Relaxed structures: Ag4InBi

In Ag4InBi at 8 GPa, every Ag atom was replaced by Ni, Pd or Au. Each began in the structure of Ag4InBi, and the atoms and the lattice relaxed at 8 GPa within its symmetry.

Ag4InBi (P-6m2), at 8 GPa, relaxed in rSCAN (VASP):
{"group": "P-6m2", "cell": {"a": 4.773, "c": 5.84}, "sites": [["Ag", "1d", "1/3", "2/3", 0.5], ["Ag", "1e", "2/3", "1/3", 0], ["Ag", "2g", 0, 0, 0.2611], ["Bi", "1c", "1/3", "2/3", 0], ["In", "1f", "2/3", "1/3", 0.5]]}

Ag4InBi (P-6m2), at 8 GPa, relaxed in AM05 (SIESTA):
{"group": "P-6m2", "cell": {"a": 4.74, "c": 5.768}, "sites": [["Ag", "1d", "1/3", "2/3", 0.5], ["Ag", "1e", "2/3", "1/3", 0], ["Ag", "2g", 0, 0, 0.2586], ["Bi", "1c", "1/3", "2/3", 0], ["In", "1f", "2/3", "1/3", 0.5]]}

Ni4InBi (P-6m2), at 8 GPa, relaxed in PBE (Quantum ESPRESSO):
{"group": "P-6m2", "cell": {"a": 4.306, "c": 5.249}, "sites": [["Bi", "1c", "1/3", "2/3", 0], ["In", "1f", "2/3", "1/3", 0.5], ["Ni", "1d", "1/3", "2/3", 0.5], ["Ni", "1e", "2/3", "1/3", 0], ["Ni", "2g", 0, 0, 0.2575]]}

Ni4InBi (P-6m2), at 8 GPa, relaxed in rSCAN (VASP):
{"group": "P-6m2", "cell": {"a": 4.256, "c": 5.192}, "sites": [["Bi", "1c", "1/3", "2/3", 0], ["In", "1f", "2/3", "1/3", 0.5], ["Ni", "1d", "1/3", "2/3", 0.5], ["Ni", "1e", "2/3", "1/3", 0], ["Ni", "2g", 0, 0, 0.2568]]}

Ni4InBi (P-6m2), at 8 GPa, relaxed in AM05 (SIESTA):
{"group": "P-6m2", "cell": {"a": 4.244, "c": 5.168}, "sites": [["Bi", "1c", "1/3", "2/3", 0], ["In", "1f", "2/3", "1/3", 0.5], ["Ni", "1d", "1/3", "2/3", 0.5], ["Ni", "1e", "2/3", "1/3", 0], ["Ni", "2g", 0, 0, 0.2572]]}

Pd4InBi (P-6m2), at 8 GPa, relaxed in PBE (Quantum ESPRESSO):
{"group": "P-6m2", "cell": {"a": 4.59, "c": 5.611}, "sites": [["Bi", "1c", "1/3", "2/3", 0], ["In", "1f", "2/3", "1/3", 0.5], ["Pd", "1d", "1/3", "2/3", 0.5], ["Pd", "1e", "2/3", "1/3", 0], ["Pd", "2g", 0, 0, 0.2543]]}

Pd4InBi (P-6m2), at 8 GPa, relaxed in rSCAN (VASP):
{"group": "P-6m2", "cell": {"a": 4.55, "c": 5.578}, "sites": [["Bi", "1c", "1/3", "2/3", 0], ["In", "1f", "2/3", "1/3", 0.5], ["Pd", "1d", "1/3", "2/3", 0.5], ["Pd", "1e", "2/3", "1/3", 0], ["Pd", "2g", 0, 0, 0.2541]]}

Pd4InBi (P-6m2), at 8 GPa, relaxed in AM05 (SIESTA):
{"group": "P-6m2", "cell": {"a": 4.544, "c": 5.534}, "sites": [["Bi", "1c", "1/3", "2/3", 0], ["In", "1f", "2/3", "1/3", 0.5], ["Pd", "1d", "1/3", "2/3", 0.5], ["Pd", "1e", "2/3", "1/3", 0], ["Pd", "2g", 0, 0, 0.2544]]}

Au4InBi (P-6m2), at 8 GPa, relaxed in rSCAN (VASP):
{"group": "P-6m2", "cell": {"a": 4.845, "c": 5.732}, "sites": [["Au", "1d", "1/3", "2/3", 0.5], ["Au", "1e", "2/3", "1/3", 0], ["Au", "2g", 0, 0, 0.2565], ["Bi", "1c", "1/3", "2/3", 0], ["In", "1f", "2/3", "1/3", 0.5]]}

Au4InBi (P-6m2), at 8 GPa, relaxed in AM05 (SIESTA):
{"group": "P-6m2", "cell": {"a": 4.793, "c": 5.694}, "sites": [["Au", "1d", "1/3", "2/3", 0.5], ["Au", "1e", "2/3", "1/3", 0], ["Au", "2g", 0, 0, 0.255], ["Bi", "1c", "1/3", "2/3", 0], ["In", "1f", "2/3", "1/3", 0.5]]}
